Relaxed structures: LaPdNiSb2

Films of LaPdNiSb2 with (100) faces were cut to different thicknesses. Each has the bulk's composition, and bare surfaces. Indices refer to the conventional cell of the ordered crystal (P4/nmm). The in-plane lattice was held at the bulk's, and all atoms relaxed.

The (100) surface of LaPdNiSb2 (P4/nmm), 4.6 Å film, relaxed in r2SCAN:
10
Lattice="4.6063 0 0 0 10.0914 0 0 0 15.2784" pbc="T T F"
Sb 2.303 5.018 6.144
Sb 0 1.477 6.277
Ni 0 3.967 6.76
La 0 7.335 6.833
Pd 2.303 0.281 6.929
Pd 0 9.811 8.35
La 2.303 2.757 8.445
Ni 2.303 6.125 8.519
Sb 2.303 8.615 9.002
Sb 0 5.074 9.135

The (100) surface of LaPdNiSb2 (P4/nmm), 4.6 Å film, relaxed in PBEsol:
10
Lattice="4.5567 0 0 0 10.0062 0 0 0 15.2784" pbc="T T F"
Sb 2.278 4.982 6.159
Sb 0 1.469 6.278
Ni 0 3.939 6.758
La 0 7.283 6.85
Pd 2.278 0.266 6.922
La 2.278 2.723 8.429
Pd 0 9.74 8.357
Ni 2.278 6.067 8.52
Sb 2.278 8.537 9.001
Sb 0 5.024 9.12

The (100) surface of LaPdNiSb2 (P4/nmm), 4.6 Å film, relaxed in r2SCAN+rVV10:
10
Lattice="4.5851 0 0 0 10.0518 0 0 0 15.2784" pbc="T T F"
Sb 2.293 4.998 6.152
Sb 0 1.464 6.266
Ni 0 3.946 6.761
La 0 7.325 6.83
Pd 2.293 0.26 6.917
La 2.293 2.726 8.448
Pd 0 9.792 8.361
Ni 2.293 6.106 8.518
Sb 2.293 8.588 9.012
Sb 0 5.054 9.127

The (100) surface of LaPdNiSb2 (P4/nmm), 6.8 Å film, relaxed in r2SCAN:
15
Lattice="4.6063 0 0 0 10.0914 0 0 0 17.5569" pbc="T T F"
Sb 2.303 5.084 6.222
Sb 0 1.432 6.362
Ni 0 3.945 6.602
La 0 7.489 6.649
Pd 2.303 0.176 6.834
La 2.303 2.531 8.778
Sb 0 5.032 8.778
Ni 2.303 6.013 8.778
Sb 2.303 8.53 8.778
Pd 0 10.053 8.778
Pd 2.303 0.176 10.723
La 0 7.489 10.908
Ni 0 3.945 10.954
Sb 0 1.432 11.195
Sb 2.303 5.084 11.334

The (100) surface of LaPdNiSb2 (P4/nmm), 6.8 Å film, relaxed in PBEsol:
15
Lattice="4.5567 0 0 0 10.0062 0 0 0 17.5569" pbc="T T F"
Sb 2.278 5.04 6.259
Sb 0 1.419 6.39
Ni 0 3.908 6.606
La 0 7.434 6.677
Pd 2.278 0.16 6.842
La 2.278 2.516 8.778
Sb 0 4.985 8.778
Ni 2.278 5.971 8.778
Sb 2.278 8.454 8.778
Pd 0 9.985 8.778
Pd 2.278 0.16 10.715
La 0 7.434 10.88
Ni 0 3.908 10.951
Sb 0 1.419 11.167
Sb 2.278 5.04 11.298

The (100) surface of LaPdNiSb2 (P4/nmm), 6.8 Å film, relaxed in r2SCAN+rVV10:
15
Lattice="4.5851 0 0 0 10.0518 0 0 0 17.5569" pbc="T T F"
Sb 2.293 5.062 6.232
Sb 0 1.422 6.362
Ni 0 3.926 6.607
La 0 7.476 6.647
Pd 2.293 0.163 6.835
La 2.293 2.522 8.778
Sb 0 5.014 8.778
Ni 2.293 5.992 8.778
Sb 2.293 8.494 8.778
Pd 0 10.021 8.778
Pd 2.293 0.163 10.722
Ni 0 3.926 10.95
La 0 7.476 10.91
Sb 0 1.422 11.195
Sb 2.293 5.062 11.325

The (100) surface of LaPdNiSb2 (P4/nmm), 9.1 Å film, relaxed in r2SCAN:
20
Lattice="4.6063 0 0 0 10.0914 0 0 0 19.8353" pbc="T T F"
Sb 0 1.434 6.24
Sb 2.303 5.087 6.228
Ni 0 3.943 6.631
Pd 2.303 0.169 6.794
La 0 7.527 6.759
Pd 0 10.047 8.533
La 2.303 2.542 8.611
Ni 2.303 6.154 8.673
Sb 0 5.055 8.825
Sb 2.303 8.672 8.956
Sb 0 1.419 10.879
Sb 2.303 5.036 11.01
Ni 0 3.937 11.162
La 0 7.55 11.225
Pd 2.303 0.045 11.302
Pd 0 9.923 13.042
La 2.303 2.564 13.076
Ni 2.303 6.149 13.204
Sb 0 5.005 13.607
Sb 2.303 8.657 13.595

The (100) surface of LaPdNiSb2 (P4/nmm), 9.1 Å film, relaxed in PBEsol:
20
Lattice="4.5567 0 0 0 10.0062 0 0 0 19.8353" pbc="T T F"
Sb 0 1.423 6.278
Sb 2.278 5.04 6.263
Ni 0 3.909 6.643
Pd 2.278 0.148 6.816
La 0 7.469 6.791
La 2.278 2.525 8.64
Pd 0 9.977 8.562
Ni 2.278 6.11 8.678
Sb 0 5.006 8.833
Sb 2.278 8.598 8.972
Sb 0 1.408 10.864
Sb 2.278 5.001 11.002
Ni 0 3.896 11.157
La 0 7.481 11.195
Pd 2.278 0.029 11.273
La 2.278 2.537 13.044
Pd 0 9.858 13.019
Ni 2.278 6.097 13.193
Sb 0 4.966 13.573
Sb 2.278 8.584 13.557

The (100) surface of LaPdNiSb2 (P4/nmm), 9.1 Å film, relaxed in r2SCAN+rVV10:
20
Lattice="4.5851 0 0 0 10.0518 0 0 0 19.8353" pbc="T T F"
Sb 2.293 5.066 6.236
Sb 0 1.423 6.252
Ni 0 3.924 6.636
Pd 2.293 0.152 6.805
La 0 7.51 6.756
La 2.293 2.533 8.623
Pd 0 10.014 8.553
Ni 2.293 6.126 8.678
Sb 0 5.035 8.825
Sb 2.293 8.631 8.96
Sb 0 1.421 10.875
Sb 2.293 5.017 11.011
Ni 0 3.926 11.157
La 0 7.519 11.212
Pd 2.293 0.037 11.282
Pd 0 9.899 13.031
La 2.293 2.542 13.079
Ni 2.293 6.128 13.2
Sb 0 4.986 13.599
Sb 2.293 8.629 13.583
